Relaxed structures: MnCO3

One point defect at a time was put into MnCO3: C vacancy; O interstitial; F interstitial. The perfect cell has 40 atoms. Its lattice was held, and the atoms relaxed.

A neutral C vacancy in MnCO3 (R-3c), 40-atom cell, spin-polarized, relaxed in PBE:
{"group": "R3", "cell": {"a": 9.601, "c": 15.797}, "sites": [["C", "3a", 0, 0, 0.7349], ["C", "9b", 0.0009, 0.4955, 0.7509], ["C", "9b", 0.1525, 0.3342, 0.5824], ["Mn", "3a", 0, 0, 0.001], ["Mn", "3a", 0, 0, 0.4923], ["Mn", "9b", 0.15, 0.8096, 0.3281], ["Mn", "9b", 0.1667, 0.8027, 0.8484], ["O", "9b", 0.0016, 0.3503, 0.2521], ["O", "9b", 0.0024, 0.6336, 0.7508], ["O", "9b", 0.017, 0.8268, 0.2604], ["O", "9b", 0.0278, 0.196, 0.0862], ["O", "9b", 0.0472, 0.8491, 0.5828], ["O", "9b", 0.1438, 0.0195, 0.7356], ["O", "9b", 0.162, 0.4665, 0.0837], ["O", "9b", 0.1835, 0.7144, 0.5795]]}

A neutral O interstitial in MnCO3 (R-3c), 40-atom cell, spin-polarized, relaxed in r2SCAN:
41
Lattice="0 -5.504 -5.1832 -4.7666 2.752 -5.1832 4.7666 2.752 -5.1832" pbc="T T T"
Mn 2.358 -1.283 -12.91
O -0.691 1.106 -11.705
O -0.667 -1.109 -11.555
C -0.026 0.006 -11.61
O 1.257 0.025 -11.572
Mn 2.398 1.378 -10.326
O 0.46 1.18 -9.208
O 0.909 3.219 -9.174
O 2.993 -2.5 -9.133
C 2.339 -1.401 -9.074
O -3.696 -1.277 -9.136
C -2.416 -1.323 -9.076
O 2.975 -0.279 -9.064
C -0.058 2.322 -9.12
O -1.768 -2.437 -9.049
O 1.057 -1.435 -9.023
O -1.759 -0.221 -9.043
O -1.267 2.631 -9.05
O 0.52 4.549 -8.845
Mn 4.741 -0.011 -7.787
Mn -2.292 4.14 -7.8
Mn -0.049 -0.149 -7.685
O -0.661 -3.881 -6.533
C -0.004 -2.781 -6.483
O 1.275 -2.784 -6.514
O -3.014 0.246 -6.52
O 1.715 0.237 -6.454
C -2.374 1.361 -6.513
O -1.085 1.354 -6.472
C 2.353 1.357 -6.491
O 3.641 1.354 -6.483
O -3.007 2.479 -6.547
O 1.703 2.464 -6.531
O -0.651 -1.673 -6.401
Mn 2.315 -1.429 -5.208
Mn -0.021 2.731 -5.156
O 0.631 -1.121 -3.887
O -1.271 0.033 -3.869
C 0.013 0.008 -3.873
O 0.682 1.107 -3.874
Mn -0.025 0.064 -0.128

A neutral O interstitial in MnCO3 (R-3c), 40-atom cell, spin-polarized, relaxed in PBE:
41
Lattice="0 -5.5429 -5.2658 -4.8003 2.7714 -5.2658 4.8003 2.7714 -5.2658" pbc="T T T"
Mn -2.33 -1.376 -13.181
O -0.694 1.116 -11.885
O -0.67 -1.119 -11.765
C -0.027 0.007 -11.803
O 1.267 0.023 -11.758
Mn 2.416 1.373 -10.493
O 3.015 -2.528 -9.256
O -3.721 -1.289 -9.259
O 0.456 1.182 -9.338
C -0.063 2.337 -9.259
O 0.926 3.227 -9.324
O -1.769 -2.445 -9.191
O 1.064 -1.452 -9.164
C 2.356 -1.419 -9.21
C -2.431 -1.327 -9.217
O 2.997 -0.288 -9.211
O -1.774 -0.214 -9.198
O -1.277 2.658 -9.196
O 0.566 4.589 -9.021
Mn -2.42 -4.05 -7.852
Mn 4.776 -0.009 -7.91
Mn -0.051 -0.152 -7.81
O -3.031 2.498 -6.654
O -0.668 -3.91 -6.624
C -0.007 -2.801 -6.58
O 1.281 -2.802 -6.603
O -3.037 0.249 -6.624
O 1.728 0.242 -6.56
C -2.391 1.372 -6.617
O -1.093 1.365 -6.574
C 2.371 1.37 -6.593
O 3.669 1.366 -6.593
O 1.719 2.487 -6.622
O -0.66 -1.683 -6.514
Mn 2.328 -1.43 -5.291
Mn -0.023 2.757 -5.244
O 0.635 -1.13 -3.956
O -1.285 0.024 -3.939
C 0.008 0.005 -3.941
O 0.677 1.115 -3.938
Mn -0.032 0.059 -0.125

A neutral F interstitial in MnCO3 (R-3c), 40-atom cell, spin-polarized, relaxed in r2SCAN:
41
Lattice="0 -5.504 -5.1832 -4.7666 2.752 -5.1832 4.7666 2.752 -5.1832" pbc="T T T"
Mn 2.253 -1.387 -12.896
O 0.157 -0.662 -12.687
C 0.326 0.257 -11.864
O -0.515 1.19 -11.615
O 1.519 0.227 -11.307
F -1.403 -1.456 -11.093
Mn -2.322 1.263 -10.372
Mn -0.116 -2.769 -10.267
O 0.764 3.715 -9.52
C 0.094 2.68 -9.243
O 2.955 -2.495 -9.13
C 2.326 -1.382 -9.062
O -3.682 -1.308 -9.108
O 0.759 1.562 -9.089
O -1.181 2.679 -9.105
O 1.042 -1.368 -9.041
O 2.986 -0.267 -9.008
C -2.406 -1.347 -8.944
O -1.748 -0.241 -8.914
O -1.799 -2.47 -8.78
Mn -0.002 -0.012 -7.702
Mn -2.266 4.093 -7.74
O -3.151 2.331 -6.661
O 1.215 -2.702 -6.528
O -2.981 0.124 -6.547
C -2.42 1.289 -6.55
O -1.137 1.358 -6.461
C 2.316 1.385 -6.451
O 3.597 1.441 -6.516
O 1.624 2.477 -6.464
O -0.692 -3.853 -6.434
C -0.057 -2.743 -6.409
O 1.719 0.247 -6.394
O -0.699 -1.615 -6.271
Mn 0.002 -5.489 -5.174
Mn -2.33 -1.316 -5.068
O -1.327 -0.055 -3.963
O 0.631 -1.136 -3.941
C -0.006 -0.034 -3.918
O 0.578 1.089 -3.836
Mn -0.034 -2.672 -2.581

A neutral F interstitial in MnCO3 (R-3c), 40-atom cell, spin-polarized, relaxed in PBE:
41
Lattice="0 -5.5429 -5.2658 -4.8003 2.7714 -5.2658 4.8003 2.7714 -5.2658" pbc="T T T"
Mn 2.277 -1.371 -13.081
O 0.207 -0.621 -12.913
C 0.344 0.279 -12.049
O -0.518 1.208 -11.803
O 1.523 0.229 -11.447
F -1.346 -1.5 -11.31
Mn 4.79 -2.758 -10.52
Mn -2.345 1.294 -10.532
Mn -0.106 -2.815 -10.426
O 0.744 3.749 -9.686
C 0.084 2.703 -9.395
O 2.968 -2.535 -9.264
O -3.709 -1.313 -9.279
O 1.046 -1.394 -9.158
C 2.34 -1.41 -9.184
O 0.764 1.583 -9.235
O -1.201 2.69 -9.244
C -2.426 -1.358 -9.11
O 3.008 -0.291 -9.131
O -1.754 -0.247 -9.093
O -1.816 -2.489 -8.933
Mn 4.756 0.073 -7.89
Mn -2.287 4.11 -7.85
Mn -0.012 -0.012 -7.838
O -3.164 2.356 -6.761
O -3.018 0.131 -6.673
C -2.44 1.296 -6.665
O 1.232 -2.718 -6.602
O -1.146 1.348 -6.578
C 2.33 1.403 -6.564
O 3.62 1.451 -6.63
O 1.641 2.509 -6.574
O -0.689 -3.879 -6.529
C -0.052 -2.759 -6.494
O 1.72 0.262 -6.504
O -0.702 -1.625 -6.359
Mn -2.349 -1.323 -5.137
O 0.626 -1.147 -3.987
O -1.344 -0.054 -4.023
C -0.017 -0.037 -3.974
O 0.575 1.094 -3.899
